Relaxed structures from a DFT study of interstitial Ru in TiO2 (I41/amd)

They can include metastable forms and reference structures, such as a clean host or a free molecule. Learned potentials proposed many of the starting structures, and made any amorphous part.

A periodic cell (O48RuTi24, charge +5, atomic moments summing to 1 μB), relaxed in r2SCAN:
73
Lattice="0 0 9.58 -7.5551 7.5551 0 -9.4438 -1.8888 4.79" pbc="T T T"
Ru -3.935 2.853 1.251
Ti -7.584 6.599 1.265
O -5.752 2.81 1.646
O -9.468 6.687 1.666
O -7.551 2.831 3.236
O -3.77 2.824 3.178
O -11.351 6.594 3.247
O -7.59 6.578 3.236
Ti -5.647 -0.907 3.638
Ti -9.45 6.616 3.638
Ti -9.34 2.943 3.656
Ti -5.7 2.857 3.691
O -9.507 0.935 4.001
O -9.521 4.733 4.039
O -1.91 0.936 4.096
O -5.655 0.957 4.068
O -13.228 4.737 4.091
O -5.677 4.719 4.053
O -9.352 -0.953 5.618
O -5.711 -0.931 5.648
O -9.425 2.813 5.603
O -5.641 2.844 5.644
O -13.257 2.759 5.682
O -9.495 6.585 5.658
O -11.342 0.927 6.016
Ti -1.887 0.854 6.025
Ti -5.668 0.975 6.016
Ti -5.781 4.755 6.015
Ti -9.309 0.922 6.081
Ti -9.517 4.685 6.053
Ti -13.269 4.819 6.082
O -15.134 4.648 6.444
O -7.619 4.701 6.432
O -3.804 0.868 6.503
O -7.54 0.977 6.454
O -11.392 4.655 6.46
O -9.564 0.937 7.966
O -9.524 4.697 8.02
O -5.787 4.778 8.038
O -5.773 0.899 8.069
O -13.265 4.789 8.05
O -1.948 1.131 8.15
Ti -3.995 0.792 8.389
Ti -15.152 4.722 8.427
Ti -11.404 4.705 8.426
Ti -7.685 4.697 8.432
Ti -7.646 0.916 8.492
Ti -11.378 0.936 8.581
O -3.922 2.844 8.706
O -7.656 -0.948 8.844
O -7.657 2.819 8.836
O -7.688 6.591 8.833
O -11.404 2.836 8.889
O -11.338 6.592 8.877
O -11.416 0.937 10.447
O -7.657 0.94 10.427
O -3.803 1.013 10.44
O -15.153 4.727 10.422
O -7.613 4.712 10.417
O -11.362 4.733 10.471
Ti -7.567 -0.958 10.815
Ti -7.678 2.845 10.771
Ti -11.394 2.88 10.815
Ti -11.34 6.577 10.879
O -5.686 -0.873 11.233
O -9.497 -0.986 11.284
O -13.269 2.923 11.279
O -9.525 2.864 11.284
O -7.541 -0.984 12.823
O -11.398 2.633 12.937
Ti -13.454 2.989 13.147
Ti -9.321 -1.073 13.231
Ti -11.432 0.933 13.731

A periodic cell (O48RuTi24, charge +5, atomic moments summing to 2.8 μB), relaxed in r2SCAN:
73
Lattice="0 0 9.58 -7.5551 7.5551 0 -9.4438 -1.8888 4.79" pbc="T T T"
Ru -3.945 2.85 1.239
Ti -7.595 6.592 1.275
O -5.745 2.814 1.642
O -9.476 6.682 1.674
O -3.726 2.831 3.138
O -7.531 2.844 3.246
O -11.356 6.609 3.246
O -7.6 6.563 3.249
Ti -5.651 -0.888 3.649
Ti -9.458 6.623 3.637
Ti -5.688 2.866 3.705
Ti -9.318 2.977 3.655
O -9.479 0.939 3.974
O -9.526 4.745 4.044
O -1.919 0.936 4.107
O -5.623 0.97 4.065
O -5.642 4.722 4.05
O -13.223 4.765 4.071
O -9.401 -0.948 5.605
O -5.706 -0.924 5.646
O -13.359 2.839 5.636
O -9.42 2.81 5.593
O -5.658 2.844 5.633
O -9.504 6.575 5.668
O -11.391 0.949 5.878
Ti -1.896 0.83 6.039
Ti -5.653 0.956 6.024
Ti -5.758 4.752 6.028
Ti -9.308 0.918 6.073
Ti -9.512 4.679 6.07
Ti -13.284 4.786 6.089
O -7.612 4.699 6.439
O -3.806 0.892 6.513
O -7.549 0.957 6.451
O -15.158 4.729 6.46
O -11.393 4.655 6.461
O -9.589 0.937 7.944
O -9.518 4.673 8.025
O -5.774 4.749 8.039
O -13.27 4.769 8.046
O -5.773 0.922 8.067
O -1.947 1.1 8.13
Ti -3.993 0.766 8.431
Ti -15.161 4.722 8.434
Ti -11.404 4.692 8.419
Ti -7.671 4.679 8.43
Ti -7.639 0.911 8.492
Ti -11.357 0.938 8.638
O -7.654 -0.946 8.847
O -7.657 2.811 8.846
O -3.877 2.84 8.796
O -7.665 6.57 8.834
O -11.413 2.831 8.898
O -11.334 6.571 8.854
O -7.667 0.934 10.427
O -3.882 0.945 10.417
O -15.162 4.72 10.427
O -7.61 4.713 10.422
O -11.38 0.936 10.487
O -11.367 4.737 10.464
Ti -7.569 -0.961 10.821
Ti -7.677 2.844 10.785
Ti -11.411 2.92 10.828
Ti -11.358 6.601 10.888
O -5.704 -0.92 11.243
O -9.496 -1.01 11.289
O -13.266 2.899 11.292
O -9.509 2.879 11.287
O -7.543 -0.962 12.835
O -11.388 2.669 12.915
Ti -9.314 -1.108 13.229
Ti -13.447 3.018 13.205
Ti -11.357 0.939 13.607

A periodic cell (O96RuTi48, charge +2), relaxed in r2SCAN:
145
Lattice="0 -7.5551 9.58 0 7.5551 9.58 -11.3326 -7.5551 0" pbc="T T T"
O -3.59 -2.789 0.815
Ti -7.55 -4.72 1.192
Ti -11.227 -8.413 1.317
O -5.654 -4.65 1.595
O -1.89 -0.843 1.708
O -11.299 -8.471 3.238
O -7.545 -4.732 3.177
O -3.777 -4.718 3.191
O -3.814 -0.913 3.241
Ti -9.389 -8.499 3.645
Ti -9.433 -4.73 3.584
Ti -5.668 -4.72 3.596
Ti -5.727 -0.945 3.646
Ti -1.893 -0.926 3.667
O -9.419 -6.608 4.006
O -5.655 -6.606 3.997
O -5.677 -2.834 4.014
O -1.889 -2.826 4.002
O -1.886 0.95 4.019
O -9.434 -8.496 5.6
O -9.418 -4.722 5.574
O -5.657 -4.726 5.585
O -1.891 -4.722 5.582
O -5.68 -0.942 5.601
O -1.892 -0.939 5.617
O -1.893 2.83 5.566
Ti -9.384 -2.829 5.935
Ti -9.464 -10.396 5.987
Ti -9.432 -6.6 5.994
Ti -5.668 -6.613 5.984
Ti -5.647 -2.845 5.988
Ti -1.89 -2.848 5.988
Ti -1.89 0.961 6.011
O -11.297 -2.862 6.343
O -11.328 -6.596 6.401
O -7.545 -6.601 6.405
O -3.778 -6.615 6.393
O -7.531 -2.841 6.391
O -3.771 -2.831 6.4
O -0.01 -2.83 6.399
O -3.783 0.957 6.402
O -1.887 4.621 7.876
O -9.467 -10.389 7.98
O -5.654 -6.683 7.988
O -9.439 -6.613 7.979
O -1.889 -6.562 7.966
O -9.401 -2.786 7.963
O -5.647 -2.835 7.981
O -1.891 -2.846 7.981
O -5.672 0.945 7.98
O -1.89 0.984 7.99
Ti -11.224 -2.918 8.267
Ti -7.609 -10.389 8.387
Ti -11.324 -6.626 8.378
Ti -7.553 -6.616 8.389
Ti -3.778 -6.592 8.364
Ti -0.007 -6.588 8.363
Ti -7.506 -2.832 8.39
Ti -3.766 -2.832 8.388
Ti -0.016 -2.833 8.386
Ti -7.561 0.941 8.388
Ti -3.79 0.934 8.38
O -11.329 -12.282 8.79
O -7.59 -8.502 8.796
O -3.589 -8.541 8.77
O -11.276 -4.715 8.797
O -7.541 -4.725 8.785
O -3.781 -4.729 8.789
O -7.52 -0.945 8.795
O -3.766 -0.94 8.788
O -0.012 -0.942 8.788
O -3.83 2.844 8.797
O -0.186 6.569 8.769
Ru -1.888 5.666 9.582
O -11.281 -14.172 10.366
O -7.592 -10.389 10.366
O -11.33 -6.603 10.372
O -7.57 -6.61 10.378
O -3.833 -6.619 10.366
O -7.523 -2.832 10.366
O -3.767 -2.833 10.374
O -0.014 -2.833 10.374
O -7.543 0.946 10.377
O -3.783 0.954 10.373
O -0.187 4.764 10.393
Ti -11.323 -12.261 10.785
Ti -7.606 -8.502 10.774
Ti -7.557 -4.72 10.774
Ti -3.787 -4.707 10.781
Ti -7.507 -0.944 10.773
Ti -3.767 -0.941 10.774
Ti -0.014 -0.942 10.776
Ti -3.772 2.815 10.8
Ti 0 2.814 10.801
Ti -3.885 -8.416 10.9
O -9.44 -12.275 11.182
O -9.465 -8.496 11.181
O -5.709 -8.547 11.199
O -1.89 -4.76 11.173
O -9.457 -4.65 11.176
O -5.671 -4.72 11.181
O -9.403 -0.987 11.197
O -5.647 -0.941 11.18
O -1.89 -0.931 11.18
O -1.889 2.785 11.197
O -11.329 -12.286 12.761
O -7.58 -8.492 12.771
O -7.566 -4.732 12.758
O -3.783 -4.735 12.76
O -7.532 -0.936 12.77
O -3.771 -0.946 12.762
O -0.009 -0.946 12.763
O 0 2.837 12.772
Ti -9.464 -8.487 13.175
Ti -9.443 -4.718 13.18
Ti -5.679 -4.73 13.165
Ti -1.891 -4.736 13.154
Ti -5.65 -0.933 13.173
Ti -1.89 -0.932 13.172
Ti -1.888 2.833 13.183
O -1.889 -2.838 13.548
O -9.431 -10.389 13.561
O -9.455 -6.605 13.577
O -5.693 -6.608 13.587
O -9.433 -2.832 13.593
O -5.677 -2.834 13.562
O -1.889 0.943 13.58
O -9.435 -8.496 15.149
O -5.679 -0.943 15.148
O -9.457 -4.724 15.165
O -5.693 -4.722 15.155
O -1.89 -0.952 15.16
Ti -5.724 -2.83 15.518
Ti -1.883 -2.85 15.499
Ti -9.445 -6.61 15.565
Ti -5.68 -6.6 15.577
Ti -1.891 0.942 15.559
O -3.814 -2.86 15.926
O -7.567 -6.6 15.984
O -7.581 -2.84 15.971
O -0.003 0.942 15.971
O -5.71 -2.788 17.546
O -9.458 -6.682 17.567
Ti -3.887 -2.913 17.844
O -7.571 -4.724 18.363

A periodic cell (O96RuTi48, charge +4, atomic moments summing to 1.9 μB), relaxed in r2SCAN:
145
Lattice="0 -7.5551 9.58 0 7.5551 9.58 -11.3326 -7.5551 0" pbc="T T T"
O -3.748 -2.835 0.814
Ti -11.305 -8.506 1.232
Ti -7.443 -4.716 1.203
O -5.616 -4.719 1.649
O -1.867 -0.899 1.621
O -11.316 -8.515 3.196
O -7.519 -4.719 3.226
O -3.745 -4.719 3.228
O -3.756 -0.975 3.203
Ti -9.416 -8.492 3.598
Ti -9.36 -4.714 3.648
Ti -5.626 -4.717 3.641
Ti -1.862 -0.928 3.592
O -9.454 -6.603 3.997
O -5.656 -6.606 4.022
O -5.658 -2.827 4.02
O -1.863 -2.832 4.047
O -1.873 0.94 3.994
O -9.448 -8.493 5.588
O -9.453 -4.715 5.581
O -5.62 -4.716 5.621
O -1.909 -4.72 5.64
O -5.683 -0.929 5.585
O -1.89 -0.938 5.606
O -1.897 2.836 5.555
Ti -9.418 -10.381 5.97
Ti -9.465 -6.615 5.978
Ti -5.716 -6.615 5.965
Ti -9.464 -2.814 5.976
Ti -5.718 -2.814 5.962
Ti -1.886 -2.82 5.961
Ti -1.893 0.916 6
O -3.774 -6.683 6.445
O -7.576 -6.589 6.39
O -7.575 -2.843 6.39
O -3.774 -2.753 6.445
O -0.023 -2.78 6.447
O -3.775 0.96 6.403
O -0.014 0.966 6.398
O -0.013 4.708 6.398
O -9.402 -10.391 7.993
O -5.736 -6.659 7.991
O -9.476 -6.618 7.976
O -9.474 -2.811 7.976
O -5.738 -2.773 7.989
O -5.649 0.939 7.979
O -1.895 0.975 7.976
O -1.894 4.695 7.977
O -1.908 -6.407 8.122
O -1.908 -3.028 8.12
Ti -3.964 -2.666 8.35
Ti -7.495 -10.38 8.404
Ti -11.179 -10.261 8.386
Ti -3.961 -6.772 8.351
Ti -7.639 -6.613 8.401
Ti -7.639 -2.814 8.402
Ti -7.493 0.953 8.404
Ti -3.77 0.989 8.384
Ti -0.024 0.983 8.391
Ti -0.021 4.692 8.391
O -3.881 -4.717 8.663
O -0.03 -4.716 8.746
O -7.576 -8.501 8.797
O -3.748 -8.534 8.802
O -7.58 -4.715 8.788
O -7.574 -0.929 8.799
O -3.75 -0.904 8.807
O -0.047 -0.917 8.787
O -3.784 2.835 8.821
O -0.003 2.838 8.809
O -0.049 6.594 8.786
Ti -1.961 -4.717 8.94
O -11.219 -14.156 10.358
O -11.224 -10.385 10.358
O -7.499 -10.384 10.383
O -11.323 -6.607 10.382
O -7.574 -6.608 10.37
O -3.8 -6.611 10.369
O -11.323 -2.826 10.381
O -7.571 -2.825 10.37
O -3.8 -2.827 10.372
O -7.503 0.952 10.384
O -3.747 0.953 10.396
Ti -11.113 -12.271 10.838
Ti -11.305 -8.485 10.815
Ti -7.537 -8.495 10.782
Ti -3.76 -8.536 10.838
Ti -11.318 -4.718 10.808
Ti -7.584 -4.718 10.753
Ru -3.828 -4.716 10.773
O -1.821 -4.719 10.808
Ti -7.538 -0.938 10.783
Ti -3.763 -0.895 10.839
Ti -3.732 2.838 10.826
O -9.342 -12.266 11.202
O -9.424 -8.492 11.199
O -5.65 -8.481 11.195
O -9.446 -4.716 11.21
O -5.715 -4.72 11.195
O -5.65 -0.953 11.198
O -1.867 -0.982 11.205
O -9.424 -0.943 11.197
O -1.867 2.836 11.226
O -3.711 -4.717 12.7
O -0.02 -4.716 12.709
O -11.315 -8.474 12.779
O -7.539 -8.492 12.778
O -11.322 -4.716 12.796
O -7.549 -4.715 12.785
O -7.539 -0.938 12.779
O -3.757 -0.906 12.786
Ti -9.416 -8.488 13.179
Ti -5.665 -8.479 13.178
Ti -9.442 -4.712 13.192
Ti -5.719 -4.713 13.184
Ti -1.864 -0.958 13.172
Ti -5.665 -0.949 13.181
Ti -1.864 2.835 13.209
Ti -1.86 -4.719 13.274
O -9.449 -10.38 13.578
O -9.421 -6.599 13.597
O -5.617 -6.601 13.575
O -9.421 -2.828 13.596
O -5.618 -2.832 13.574
O -1.874 -2.824 13.576
O -1.861 0.947 13.629
O -9.448 -8.49 15.171
O -9.492 -4.714 15.182
O -5.66 -4.715 15.156
O -5.684 -0.949 15.166
O -1.89 -0.947 15.189
Ti -1.883 0.932 15.542
Ti -9.416 -6.6 15.551
Ti -5.663 -6.602 15.558
Ti -5.664 -2.831 15.561
Ti -1.894 -2.801 15.583
O -7.551 -6.587 15.976
O -7.552 -2.843 15.977
O -3.775 -2.843 15.983
O -0.022 0.901 16.027
O -9.4 -6.596 17.572
O -5.649 -2.819 17.558
Ti -11.177 -6.726 17.968
Ti -3.771 -2.874 17.963
O -7.513 -4.715 18.389

A periodic cell (O96RuTi48), relaxed in r2SCAN:
145
Lattice="0 -7.5551 9.58 0 7.5551 9.58 -11.3326 -7.5551 0" pbc="T T T"
O -3.943 -2.833 0.909
Ti -11.263 -8.429 1.199
Ti -7.579 -4.729 1.198
O -1.89 -0.78 1.49
O -5.706 -4.794 1.624
O -7.568 -4.712 3.202
O -3.78 -4.712 3.175
O -3.78 -0.955 3.174
O -0.001 -0.945 3.173
Ti -9.43 -8.493 3.604
Ti -9.454 -4.713 3.605
Ti -5.686 -4.722 3.608
Ti -1.89 -0.986 3.577
O -9.447 -6.606 4.006
O -5.661 -6.611 4.006
O -5.668 -2.832 4.001
O -1.89 0.93 3.987
O -1.876 -2.835 4.086
O -9.441 -8.497 5.585
O -9.453 -4.718 5.59
O -5.675 -4.72 5.588
O -1.897 -4.725 5.577
O -5.674 -0.944 5.588
O -1.896 -0.942 5.577
O -1.891 2.828 5.561
Ti -9.435 -10.385 5.996
Ti -9.444 -6.604 5.989
Ti -5.669 -6.614 5.991
Ti -9.457 -2.828 6.004
Ti -5.679 -2.832 5.998
Ti -1.893 -2.833 6.025
Ti -1.891 0.938 5.97
O -11.328 -10.387 6.402
O -7.557 -6.609 6.395
O -3.78 -6.609 6.393
O -7.564 -2.833 6.4
O -3.788 -2.832 6.404
O -3.779 0.942 6.393
O -0.002 0.943 6.391
O -0.003 4.728 6.4
O -1.889 4.709 7.884
O -9.434 -10.387 7.979
O -9.446 -6.608 7.973
O -5.667 -6.617 7.975
O -1.89 -6.611 7.974
O -9.459 -2.83 7.988
O -5.679 -2.834 7.98
O -1.891 -2.834 8.001
O -5.667 0.948 7.974
O -1.89 0.949 7.975
Ti -11.324 -10.386 8.374
Ti -7.535 -10.391 8.387
Ti -7.556 -6.615 8.385
Ti -3.777 -6.602 8.373
Ti -0.002 -6.598 8.37
Ti -7.579 -2.836 8.385
Ti -3.79 -2.833 8.378
Ti -7.556 0.942 8.385
Ti -3.778 0.934 8.372
Ti -0.003 0.937 8.371
Ti -0.045 4.725 8.399
O -7.558 -8.502 8.792
O -3.766 -8.5 8.807
O -7.553 -4.725 8.79
O -3.773 -4.717 8.779
O -0.007 -4.716 8.777
O -7.549 -0.946 8.79
O -3.77 -0.948 8.779
O -0.007 -0.948 8.778
O -3.774 2.835 8.806
O -0.006 2.835 8.806
O -0.014 6.61 8.804
O -11.255 -14.129 10.358
O -11.33 -10.387 10.368
O -7.53 -10.391 10.377
O -11.259 -6.646 10.359
O -7.558 -6.613 10.367
O -3.856 -6.575 10.361
O -7.586 -2.835 10.376
O -3.785 -2.832 10.37
O -7.557 0.942 10.367
O -3.858 0.91 10.361
O -11.171 -2.831 10.49
Ti -11.331 -8.513 10.778
Ti -7.577 -8.499 10.78
Ti -3.848 -8.432 10.779
Ti -11.266 -4.787 10.78
Ti -7.537 -4.727 10.777
Ti -3.783 -4.706 10.777
Ti 0 -4.705 10.778
Ti -3.782 -0.958 10.78
Ti -7.535 -0.944 10.776
Ti -3.852 2.766 10.783
Ru -1.89 4.722 10.777
O -1.892 2.67 11.069
O -9.447 -12.253 11.194
O -9.446 -8.52 11.194
O -5.704 -8.43 11.202
O -9.409 -4.791 11.202
O -5.668 -4.7 11.194
O -1.891 -4.746 11.17
O -5.668 -0.967 11.194
O -9.408 -0.872 11.2
O -1.89 -0.92 11.171
O -7.566 -8.508 12.78
O -7.547 -4.713 12.78
O -3.778 -4.726 12.763
O -0.004 -4.724 12.764
O -7.546 -0.955 12.78
O -3.777 -0.944 12.764
O -0.003 -0.939 12.763
O -0.001 2.837 12.753
Ti -9.451 -8.501 13.184
Ti -5.681 -8.496 13.185
Ti -9.432 -4.719 13.184
Ti -5.663 -4.716 13.185
Ti -1.892 -4.742 13.166
Ti -5.661 -0.95 13.185
Ti -1.89 -0.927 13.165
Ti -1.89 2.87 13.157
O -1.889 -2.834 13.541
O -9.462 -10.385 13.591
O -9.446 -6.609 13.586
O -5.663 -6.608 13.587
O -9.45 -2.829 13.579
O -5.649 -2.833 13.592
O -1.891 0.956 13.567
O -1.89 -0.941 15.141
O -9.45 -8.495 15.169
O -9.441 -4.718 15.166
O -5.664 -4.721 15.17
O -5.665 -0.944 15.169
Ti -1.891 -2.834 15.519
Ti -1.892 0.948 15.549
Ti -9.444 -6.61 15.57
Ti -5.67 -6.606 15.572
Ti -5.657 -2.833 15.587
O -7.557 -6.609 15.976
O -7.549 -2.831 15.98
O -3.779 -2.828 15.981
O -0.003 0.951 15.97
O -9.446 -6.618 17.553
O -5.654 -2.835 17.569
Ti -3.734 -2.835 17.979
O -7.562 -4.725 18.371

A periodic cell (O96RuTi48, charge +1, atomic moments summing to 1 μB), relaxed in r2SCAN:
145
Lattice="0 -7.5551 9.58 0 7.5551 9.58 -11.3326 -7.5551 0" pbc="T T T"
O -3.891 -2.836 0.918
Ti -11.248 -8.43 1.2
Ti -7.577 -4.73 1.195
O -1.88 -0.785 1.485
O -5.698 -4.779 1.617
O -7.559 -4.712 3.197
O -3.765 -4.729 3.167
O -3.762 -0.931 3.167
O -0.001 -0.928 3.168
Ti -9.424 -8.487 3.6
Ti -9.445 -4.712 3.6
Ti -5.677 -4.724 3.6
Ti -1.884 -0.918 3.607
O -1.867 -2.832 3.932
O -9.44 -6.6 4.004
O -5.653 -6.614 3.999
O -5.652 -2.832 3.99
O -1.882 0.962 3.997
O -1.895 -4.721 5.547
O -9.443 -8.495 5.578
O -9.457 -4.716 5.589
O -5.675 -4.72 5.579
O -5.674 -0.943 5.58
O -1.896 -0.945 5.552
O -1.893 2.837 5.588
Ti -9.448 -10.384 5.97
Ti -9.442 -6.603 5.986
Ti -5.674 -6.61 5.985
Ti -9.435 -2.83 5.995
Ti -5.674 -2.831 5.981
Ti -1.891 -2.837 5.968
Ti -1.89 0.959 5.992
O -7.557 -6.609 6.39
O -3.779 -6.603 6.39
O -7.559 -2.833 6.394
O -3.779 -2.833 6.369
O -0.005 -2.832 6.366
O -3.779 0.939 6.391
O -0.004 0.936 6.39
O -0.007 4.722 6.427
O -1.892 -2.838 7.933
O -9.457 -10.389 7.961
O -9.444 -6.603 7.971
O -5.668 -6.621 7.969
O -1.892 -6.632 7.973
O -9.436 -2.834 7.986
O -5.661 -2.835 7.966
O -5.669 0.949 7.969
O -1.892 0.962 7.976
O -1.897 4.717 8.012
Ti -7.58 -10.394 8.384
Ti -11.329 -6.623 8.371
Ti -7.556 -6.615 8.383
Ti -3.783 -6.603 8.368
Ti -11.324 -2.836 8.38
Ti -7.551 -2.837 8.389
Ti -3.778 -2.834 8.356
Ti -0.009 -2.836 8.355
Ti -7.558 0.939 8.382
Ti -3.785 0.934 8.37
O -7.578 -8.505 8.786
O -3.787 -8.515 8.81
O -7.539 -4.725 8.79
O -3.76 -4.72 8.767
O -0.024 -4.72 8.766
O -0.027 -0.952 8.765
O -7.538 -0.949 8.79
O -3.756 -0.95 8.766
O -3.785 2.846 8.81
O -0.005 2.841 8.81
O -0.006 6.598 8.81
O -11.246 -6.657 10.35
O -3.767 -2.834 10.349
O -0.003 -2.836 10.347
O -11.254 -14.127 10.352
O -7.532 -10.393 10.366
O -7.54 -6.617 10.362
O -3.846 -6.575 10.355
O -7.584 -2.836 10.374
O -7.541 0.943 10.361
O -3.856 0.904 10.353
O -11.118 -2.837 10.498
Ti -11.329 -12.261 10.77
Ti -11.327 -8.521 10.769
Ti -7.577 -8.503 10.775
Ti -3.851 -8.424 10.777
Ti -11.248 -4.799 10.78
Ti -7.527 -4.729 10.776
Ti -3.772 -4.701 10.769
Ti -3.772 -0.964 10.77
Ti -7.527 -0.945 10.776
Ti -3.851 2.757 10.78
Ru -1.841 4.708 10.823
O -1.881 2.644 11.066
O -9.443 -12.252 11.19
O -9.442 -8.532 11.191
O -5.697 -8.448 11.197
O -9.395 -4.812 11.203
O -5.657 -4.697 11.189
O -1.885 -4.738 11.176
O -5.657 -0.976 11.19
O -9.396 -0.858 11.202
O -1.885 -0.928 11.175
O 0 2.82 12.749
O -11.331 -8.51 12.757
O -7.557 -8.507 12.777
O -7.539 -4.709 12.78
O -3.767 -4.707 12.758
O 0.001 -4.709 12.759
O -7.54 -0.955 12.78
O -3.767 -0.958 12.758
Ti -9.445 -8.501 13.18
Ti -5.676 -8.494 13.181
Ti -9.422 -4.725 13.18
Ti -5.655 -4.718 13.177
Ti -1.883 -4.713 13.167
Ti -1.883 -0.951 13.166
Ti -5.656 -0.946 13.177
Ti -1.883 2.812 13.176
O -9.451 -10.385 13.592
O -9.441 -6.616 13.583
O -5.654 -6.605 13.58
O -9.45 -2.83 13.564
O -5.649 -2.832 13.589
O -1.881 -2.833 13.596
O -1.883 0.927 13.575
O -9.457 -8.5 15.168
O -9.442 -4.72 15.158
O -5.663 -4.72 15.165
O -5.663 -0.944 15.165
O -1.891 -0.948 15.166
Ti -9.443 -6.61 15.566
Ti -5.675 -6.607 15.566
Ti -5.694 -2.831 15.559
Ti -1.887 -2.833 15.575
Ti -1.891 0.931 15.566
O -7.558 -6.61 15.97
O -7.562 -2.831 15.967
O -3.784 -2.831 15.994
O -0.005 0.956 15.969
O -9.446 -6.625 17.55
O -5.686 -2.837 17.56
Ti -3.816 -2.835 17.929
Ti -11.331 -6.604 17.95
O -7.58 -4.725 18.365

A periodic cell (O96RuTi48, charge +3, atomic moments summing to 1 μB), relaxed in r2SCAN:
145
Lattice="0 -7.5551 9.58 0 7.5551 9.58 -11.3326 -7.5551 0" pbc="T T T"
O -3.574 -2.785 0.804
Ti -7.548 -4.719 1.193
Ti -11.184 -8.406 1.319
O -5.651 -4.638 1.594
O -1.89 -0.799 1.622
O -11.312 -8.475 3.217
O -7.544 -4.738 3.18
O -3.774 -4.729 3.187
O -3.801 -0.917 3.217
Ti -9.431 -4.734 3.585
Ti -5.669 -4.722 3.594
Ti -9.377 -8.501 3.655
Ti -5.738 -0.947 3.654
Ti -1.894 -0.931 3.677
O -9.429 -6.611 4.002
O -5.652 -6.607 3.998
O -5.667 -2.836 4.008
O -1.889 -2.825 3.984
O -1.887 0.948 4.009
O -9.428 -8.496 5.595
O -9.43 -4.721 5.58
O -5.654 -4.728 5.584
O -1.89 -4.721 5.574
O -5.685 -0.944 5.594
O -1.893 -0.937 5.59
O -1.892 2.83 5.575
Ti -9.374 -2.83 5.926
Ti -9.469 -10.401 5.979
Ti -9.432 -6.596 5.994
Ti -5.67 -6.613 5.985
Ti -5.643 -2.852 5.979
Ti -1.89 -2.855 5.981
Ti -1.89 0.97 6.014
O -11.33 -6.609 6.4
O -7.545 -6.596 6.402
O -3.777 -6.605 6.396
O -11.311 -2.858 6.365
O -7.531 -2.845 6.388
O -3.768 -2.826 6.393
O -0.013 -2.825 6.393
O -3.782 0.946 6.401
O -9.472 -10.39 7.975
O -5.652 -6.695 7.988
O -9.438 -6.619 7.975
O -1.889 -6.572 7.977
O -9.391 -2.772 7.969
O -5.643 -2.836 7.975
O -1.891 -2.842 7.971
O -5.674 0.937 7.975
O -1.889 0.998 7.989
O -1.889 4.577 7.961
Ti -11.185 -2.925 8.264
Ti -7.628 -10.388 8.394
Ti -11.32 -6.629 8.372
Ti -7.553 -6.614 8.388
Ti -3.78 -6.571 8.361
Ti -0.004 -6.57 8.362
Ti -7.489 -2.832 8.395
Ti -3.762 -2.825 8.382
Ti -0.021 -2.827 8.382
Ti -7.561 0.941 8.387
Ti -3.792 0.929 8.373
O -7.599 -8.5 8.796
O -3.575 -8.547 8.78
O -11.245 -4.717 8.798
O -7.542 -4.724 8.783
O -3.778 -4.725 8.786
O -0.001 -4.725 8.788
O -7.512 -0.944 8.796
O -3.764 -0.94 8.791
O -0.015 -0.941 8.791
O -3.865 2.839 8.801
O -0.206 6.564 8.781
Ru -1.89 5.666 9.582
O -11.246 -14.17 10.363
O -7.6 -10.388 10.366
O -7.568 -6.609 10.378
O -3.865 -6.615 10.363
O -7.513 -2.832 10.365
O -3.763 -2.835 10.371
O -0.015 -2.835 10.371
O -7.542 0.947 10.378
O -3.777 0.949 10.375
O 0 0.948 10.374
O -0.204 4.769 10.382
Ti -11.318 -12.258 10.791
Ti -7.625 -8.499 10.767
Ti -11.329 -4.761 10.799
Ti -7.556 -4.72 10.772
Ti -3.788 -4.703 10.787
Ti -7.488 -0.943 10.768
Ti -3.761 -0.948 10.78
Ti -0.018 -0.949 10.78
Ti -3.773 2.794 10.803
Ti -3.929 -8.405 10.898
O -9.437 -12.269 11.186
O -5.721 -8.56 11.191
O -9.469 -8.495 11.186
O -1.888 -4.775 11.174
O -5.672 -4.714 11.185
O -9.457 -4.638 11.173
O -9.391 -1.002 11.191
O -5.642 -0.941 11.186
O -1.889 -0.935 11.19
O -1.888 2.795 11.185
O -11.329 -12.277 12.762
O -7.58 -8.489 12.773
O -7.565 -4.737 12.759
O -3.781 -4.724 12.76
O -3.767 -0.953 12.768
O -0.01 -0.954 12.768
O -7.532 -0.934 12.773
O 0 2.827 12.765
Ti -9.467 -8.483 13.183
Ti -9.44 -4.719 13.176
Ti -5.678 -4.736 13.165
Ti -1.89 -4.747 13.15
Ti -5.645 -0.931 13.181
Ti -1.889 -0.926 13.178
Ti -1.886 2.83 13.173
O -9.424 -10.39 13.566
O -9.457 -6.605 13.577
O -5.681 -6.612 13.581
O -9.442 -2.833 13.588
O -5.684 -2.836 13.568
O -1.889 -2.841 13.574
O -1.887 0.941 13.587
O -9.443 -8.498 15.153
O -9.46 -4.726 15.163
O -5.682 -4.722 15.159
O -1.891 -0.953 15.177
O -5.67 -0.945 15.153
Ti -5.736 -2.832 15.509
Ti -1.887 -2.845 15.488
Ti -9.443 -6.61 15.566
Ti -5.68 -6.598 15.575
Ti -1.889 0.944 15.569
O -3.801 -2.859 15.946
O -7.567 -6.595 15.981
O -7.582 -2.844 15.969
O -0.003 0.95 15.976
O -9.46 -6.694 17.568
O -5.722 -2.775 17.552
Ti -3.929 -2.926 17.843
O -7.571 -4.724 18.363
